Relaxed structures: Al2SiO5

In Al2SiO5, one Al atom in 8 (5-fold site) was replaced by Cd, Hg or Pb. All runs used one cell of 32 atoms, in which the atoms and the lattice relaxed.

Al2SiO5 (Pnnm), relaxed in r2SCAN+rVV10:
{"group": "Pnnm", "cell": {"a": 7.766, "b": 7.881, "c": 5.552}, "sites": [["Al", "4e", 0, 0, 0.2419], ["Al", "4g", 0.1299, 0.3614, 0], ["O", "4g", 0.0744, 0.1386, 0.5], ["O", "4g", 0.0781, 0.1371, 0], ["O", "4g", 0.1031, 0.6001, 0], ["O", "8h", 0.2294, 0.8675, 0.2397], ["Si", "4g", 0.2464, 0.7491, 0]]}

Cd substituting for Al (5-fold site) in Al2SiO5 (Pnnm), 1 in 8, spin-polarized, relaxed in HSE06:
32
Lattice="0 0 5.6137 8.0005 -0.0751 0 -0.0763 8.005 0" pbc="T T T"
O 0.583 0.939 0
Si 5.938 1.973 0
O 4.552 2.835 0
Cd 0.962 2.937 0
O 6.946 3.232 0
O 0.647 4.992 0
O 3.268 4.966 0
Al 6.827 5.121 0
Si 1.96 5.975 0
O 7.234 6.896 0
O 6.154 1.044 1.338
Al 7.895 -0.056 1.386
O 1.867 6.865 1.351
O 2.357 2.858 1.549
Al 3.936 3.906 1.466
O 5.768 5.08 1.457
O 3.226 0.712 2.807
O 0.662 1.064 2.807
Al 5.033 1.081 2.807
Si 2.118 1.884 2.807
O 4.688 2.863 2.807
O 3.439 5.059 2.807
Si 5.848 5.981 2.807
Al 2.943 6.825 2.807
O 7.264 6.883 2.807
O 4.773 7.187 2.807
O 2.357 2.858 4.065
Al 3.936 3.906 4.147
Al 7.895 -0.056 4.228
O 5.768 5.08 4.157
O 6.154 1.044 4.276
O 1.867 6.865 4.262

Cd substituting for Al (5-fold site) in Al2SiO5 (Pnnm), 1 in 8, spin-polarized, relaxed in PBEsol:
32
Lattice="0 0 5.6425 7.9797 -0.0533 0 -0.0542 8.0129 0" pbc="T T T"
O 0.588 0.925 0
Si 5.937 1.972 0
Cd 0.986 2.923 0
O 4.539 2.854 0
O 6.934 3.248 0
O 0.65 4.993 0
O 3.28 5.022 0
Al 6.806 5.11 0
Si 1.945 6.001 0
O 7.234 6.888 0
O 6.143 1.039 1.345
O 1.825 6.905 1.364
Al 7.885 7.94 1.391
Al 3.954 3.945 1.471
O 5.74 5.084 1.465
O 2.365 2.903 1.562
O 3.22 0.731 2.821
O 0.665 1.072 2.821
Al 5.041 1.096 2.821
Si 2.114 1.917 2.821
O 4.692 2.888 2.821
O 3.425 5.095 2.821
Si 5.85 5.997 2.821
Al 2.94 6.86 2.821
O 7.286 6.877 2.821
O 4.776 7.212 2.821
O 2.365 2.903 4.081
Al 3.954 3.945 4.171
O 5.74 5.084 4.178
O 6.143 1.039 4.297
O 1.825 6.905 4.278
Al 7.885 7.94 4.252

Cd substituting for Al (5-fold site) in Al2SiO5 (Pnnm), 1 in 8, spin-polarized, relaxed in r2SCAN:
32
Lattice="0 0 5.6199 7.9876 -0.0618 0 -0.0629 8.0022 0" pbc="T T T"
O 0.592 0.922 0
Si 5.933 1.975 0
O 4.542 2.844 0
Cd 0.975 2.929 0
O 6.932 3.239 0
O 0.646 5 0
O 3.27 4.994 0
Al 6.81 5.105 0
Si 1.953 5.987 0
O 7.226 6.883 0
O 6.146 1.043 1.338
O 1.845 6.883 1.356
Al 7.862 7.937 1.385
Al 3.943 3.925 1.467
O 5.75 5.082 1.461
O 2.366 2.876 1.555
O 3.224 0.723 2.81
O 0.667 1.069 2.81
Al 5.038 1.088 2.81
Si 2.116 1.898 2.81
O 4.693 2.877 2.81
O 3.418 5.072 2.81
Si 5.858 5.989 2.81
Al 2.944 6.838 2.81
O 7.281 6.874 2.81
O 4.778 7.19 2.81
O 2.366 2.876 4.065
Al 3.943 3.925 4.153
O 5.75 5.082 4.159
Al 7.862 7.937 4.235
O 6.146 1.043 4.281
O 1.845 6.883 4.264

Cd substituting for Al (5-fold site) in Al2SiO5 (Pnnm), 1 in 8, spin-polarized, relaxed in r2SCAN+rVV10:
32
Lattice="0 0 5.6135 7.9527 -0.0541 0 -0.0551 7.9815 0" pbc="T T T"
O 0.602 0.916 0
Si 5.907 1.964 0
O 4.517 2.835 0
Cd 0.973 2.916 0
O 6.901 3.233 0
O 0.648 4.982 0
O 3.268 5 0
Al 6.781 5.094 0
Si 1.945 5.979 0
O 7.2 6.868 0
O 6.124 1.036 1.337
O 1.824 6.877 1.356
Al 7.854 7.911 1.384
Al 3.935 3.925 1.465
O 5.723 5.067 1.459
O 2.358 2.884 1.554
O 3.209 0.73 2.807
O 0.659 1.074 2.807
Al 5.023 1.09 2.807
Si 2.104 1.906 2.807
O 4.683 2.877 2.807
O 3.398 5.068 2.807
Si 5.841 5.975 2.807
Al 2.933 6.831 2.807
O 7.267 6.848 2.807
O 4.765 7.176 2.807
O 2.358 2.884 4.059
Al 3.935 3.925 4.148
O 5.723 5.067 4.155
Al 7.854 7.911 4.229
O 6.124 1.036 4.276
O 1.824 6.877 4.257

Hg substituting for Al (5-fold site) in Al2SiO5 (Pnnm), 1 in 8, spin-polarized, relaxed in HSE06:
32
Lattice="0.0512 -0.0066 5.5549 8.1412 -0.1899 0.0731 -0.192 8.0928 -0.0104" pbc="T T T"
O 0.55 0.946 0.04
O 3.216 4.946 0.092
Si 1.918 5.941 0.063
O 0.565 5.025 0.227
Hg 0.788 2.952 0.329
O 6.073 1.148 1.299
O 1.801 6.929 1.392
Al 0.117 7.862 1.37
Al 3.985 3.898 1.483
O 5.81 5.037 1.459
O 2.432 2.717 1.56
O 4.776 7.21 2.693
O 0.742 0.985 2.822
Al 5.086 1.067 2.759
O 4.673 2.854 2.834
O 3.432 5.055 2.793
Si 5.871 6.011 2.768
Al 2.977 6.835 2.845
O 7.295 6.894 2.82
O 3.305 0.651 2.934
Si 2.182 1.822 2.912
O 2.316 2.87 4.107
Al 3.879 3.892 4.143
O 5.786 5.163 4.144
O 6.226 0.988 4.232
Al 7.854 -0.042 4.281
O 1.953 6.787 4.28
O 7.059 3.213 5.322
Si 5.982 2.004 5.525
O 4.624 2.897 5.54
Al 6.912 5.099 5.546
O 7.389 6.842 5.604

Hg substituting for Al (5-fold site) in Al2SiO5 (Pnnm), 1 in 8, spin-polarized, relaxed in PBEsol:
32
Lattice="0.0486 -0.0068 5.5853 8.1063 -0.1902 0.07 -0.1915 8.0921 -0.0106" pbc="T T T"
O 0.58 0.925 0.02
O 3.214 4.966 0.09
Si 1.899 5.954 0.065
Hg 0.806 2.946 0.321
O 0.545 5.03 0.274
O 6.098 1.144 1.315
O 1.793 6.957 1.394
Al 0.088 7.879 1.376
Al 3.985 3.907 1.487
O 5.766 5.003 1.463
O 2.451 2.718 1.572
O 4.75 7.222 2.671
O 0.722 0.996 2.829
Al 5.079 1.065 2.774
O 3.424 5.072 2.803
Si 5.821 5.994 2.776
O 7.266 6.86 2.837
Si 2.169 1.841 2.939
O 4.67 2.856 2.85
Al 2.943 6.846 2.859
O 3.289 0.654 2.997
O 2.301 2.912 4.126
Al 3.894 3.92 4.168
O 5.712 5.148 4.172
Al 7.844 -0.068 4.295
O 6.202 0.957 4.257
O 1.884 6.783 4.288
O 7.03 3.215 5.3
Si 5.971 1.987 5.551
O 4.6 2.882 5.571
Al 6.869 5.079 5.574
O 7.323 6.833 5.638

Hg substituting for Al (5-fold site) in Al2SiO5 (Pnnm), 1 in 8, spin-polarized, relaxed in r2SCAN:
32
Lattice="0.0528 -0.0081 5.5596 8.122 -0.1907 0.0757 -0.1924 8.0908 -0.0126" pbc="T T T"
O 0.571 0.929 0.028
O 3.21 4.952 0.093
Si 1.91 5.946 0.064
O 0.551 5.039 0.245
Hg 0.792 2.95 0.343
O 6.084 1.153 1.304
O 1.8 6.941 1.39
Al 0.109 7.866 1.368
Al 3.984 3.9 1.484
O 5.788 5.019 1.459
O 2.45 2.706 1.569
O 4.766 7.208 2.671
O 0.734 0.99 2.821
Al 5.082 1.065 2.762
O 4.676 2.855 2.839
O 3.416 5.056 2.794
Si 5.854 6.003 2.765
Al 2.964 6.836 2.846
O 7.284 6.874 2.823
Si 2.175 1.824 2.927
O 3.299 0.652 2.966
O 2.31 2.883 4.114
Al 3.881 3.902 4.149
O 5.748 5.16 4.148
O 6.213 0.972 4.237
Al 7.844 -0.053 4.284
O 1.926 6.782 4.277
O 7.041 3.213 5.297
Si 5.975 1.998 5.526
O 4.613 2.888 5.545
Al 6.89 5.087 5.547
O 7.348 6.838 5.613

Hg substituting for Al (5-fold site) in Al2SiO5 (Pnnm), 1 in 8, spin-polarized, relaxed in r2SCAN+rVV10:
32
Lattice="0.0537 -0.0077 5.5533 8.0674 -0.1864 0.0773 -0.1875 8.0604 -0.0121" pbc="T T T"
O 0.59 0.921 0.016
O 3.198 4.948 0.094
Si 1.894 5.932 0.07
O 0.543 5.022 0.289
Hg 0.789 2.938 0.356
O 6.081 1.155 1.31
O 1.795 6.94 1.384
Al 0.096 7.849 1.363
Al 3.968 3.889 1.483
O 5.748 4.98 1.459
O 2.446 2.69 1.569
O 4.737 7.186 2.639
O 0.718 0.997 2.813
Al 5.058 1.062 2.759
O 4.658 2.847 2.84
O 3.39 5.044 2.788
Si 5.812 5.974 2.757
Al 2.936 6.818 2.844
O 7.246 6.831 2.823
Si 2.158 1.828 2.936
O 3.278 0.655 3.001
O 2.286 2.901 4.11
Al 3.871 3.902 4.147
O 5.689 5.139 4.147
O 6.174 0.949 4.235
Al 7.808 -0.065 4.278
O 1.876 6.751 4.264
O 7.007 3.201 5.253
Si 5.947 1.984 5.515
O 4.584 2.869 5.541
Al 6.843 5.066 5.54
O 7.285 6.816 5.611

Pb substituting for Al (5-fold site) in Al2SiO5 (Pnnm), 1 in 8, spin-polarized, relaxed in HSE06:
32
Lattice="0 0 5.6142 8.2351 -0.2298 0 -0.2331 8.1181 0" pbc="T T T"
O 0.449 0.957 0
Si 6.054 1.989 0
O 4.633 2.78 0
Pb 1.035 3.029 0
O 7.065 3.229 0
O 3.208 4.807 0
Al 6.92 5.106 0
O 0.543 5.215 0
Si 2.002 5.991 0
O 7.131 6.901 0
O 6.27 1.021 1.336
O 2.064 6.836 1.341
Al 7.869 -0.102 1.359
Al 4.035 3.857 1.467
O 5.807 5.05 1.453
O 2.449 2.731 1.568
O 3.335 0.615 2.807
O 0.654 1.032 2.807
Al 5.116 1.023 2.807
Si 2.172 1.722 2.807
O 4.782 2.801 2.807
O 3.551 5.002 2.807
Si 5.83 5.959 2.807
Al 3.005 6.789 2.807
O 7.231 6.918 2.807
O 4.793 7.212 2.807
O 2.449 2.731 4.046
Al 4.035 3.857 4.147
O 5.807 5.05 4.162
Al 7.869 -0.102 4.256
O 6.27 1.021 4.278
O 2.064 6.836 4.273

Pb substituting for Al (5-fold site) in Al2SiO5 (Pnnm), 1 in 8, spin-polarized, relaxed in PBEsol:
32
Lattice="0 0 5.6446 8.2088 -0.2159 0 -0.2183 8.132 0" pbc="T T T"
O 0.485 0.92 0
Si 6.04 1.981 0
O 4.612 2.782 0
Pb 1.039 3.021 0
O 7.047 3.238 0
O 3.222 4.848 0
Al 6.903 5.115 0
O 0.543 5.214 0
Si 1.993 6.017 0
O 7.108 6.911 0
O 6.263 1.016 1.345
Al 7.87 -0.12 1.369
O 2.025 6.872 1.353
Al 4.049 3.889 1.473
O 5.785 5.051 1.455
O 2.447 2.784 1.594
O 3.32 0.631 2.822
O 0.645 1.036 2.822
Al 5.114 1.039 2.822
Si 2.159 1.752 2.822
O 4.791 2.823 2.822
O 3.568 5.049 2.822
Si 5.8 5.965 2.822
Al 2.987 6.828 2.822
O 7.232 6.909 2.822
O 4.787 7.248 2.822
O 2.447 2.784 4.051
Al 4.049 3.889 4.171
O 5.785 5.051 4.19
Al 7.87 -0.12 4.276
O 6.263 1.016 4.3
O 2.025 6.872 4.292

Pb substituting for Al (5-fold site) in Al2SiO5 (Pnnm), 1 in 8, spin-polarized, relaxed in r2SCAN:
32
Lattice="0 0 5.6173 8.2227 -0.2165 0 -0.2197 8.1157 0" pbc="T T T"
O 0.483 0.93 0
Si 6.045 1.99 0
O 4.624 2.783 0
Pb 1.034 3.024 0
O 7.047 3.238 0
O 3.211 4.828 0
Al 6.911 5.113 0
O 0.542 5.222 0
Si 1.997 6.005 0
O 7.122 6.909 0
O 6.273 1.024 1.338
O 2.047 6.854 1.344
Al 7.879 -0.103 1.36
Al 4.034 3.87 1.468
O 5.798 5.055 1.454
O 2.458 2.739 1.57
O 3.335 0.622 2.809
O 0.656 1.036 2.809
Al 5.119 1.03 2.809
Si 2.172 1.731 2.809
O 4.787 2.812 2.809
O 3.53 5.011 2.809
Si 5.841 5.965 2.809
Al 3.003 6.799 2.809
O 7.249 6.912 2.809
O 4.8 7.215 2.809
O 2.458 2.739 4.047
Al 4.034 3.87 4.15
O 5.798 5.055 4.163
Al 7.879 -0.103 4.257
O 6.273 1.024 4.279
O 2.047 6.854 4.273

Pb substituting for Al (5-fold site) in Al2SiO5 (Pnnm), 1 in 8, spin-polarized, relaxed in r2SCAN+rVV10:
32
Lattice="0 0 5.6103 8.177 -0.2026 0 -0.2054 8.0923 0" pbc="T T T"
O 0.51 0.91 0
Si 6.013 1.981 0
O 4.593 2.776 0
Pb 1.03 3.009 0
O 7.009 3.234 0
O 3.207 4.841 0
Al 6.876 5.103 0
O 0.544 5.2 0
Si 1.984 6.003 0
O 7.09 6.895 0
O 6.25 1.021 1.337
O 2.014 6.857 1.345
Al 7.861 -0.107 1.359
Al 4.023 3.875 1.466
O 5.766 5.042 1.451
O 2.449 2.751 1.569
O 3.319 0.632 2.805
O 0.651 1.039 2.805
Al 5.103 1.036 2.805
Si 2.161 1.743 2.805
O 4.774 2.817 2.805
O 3.504 5.011 2.805
Si 5.823 5.953 2.805
Al 2.985 6.795 2.805
O 7.239 6.882 2.805
O 4.787 7.202 2.805
O 2.449 2.751 4.041
Al 4.023 3.875 4.145
O 5.766 5.042 4.159
Al 7.861 -0.107 4.251
O 6.25 1.021 4.273
O 2.014 6.857 4.265
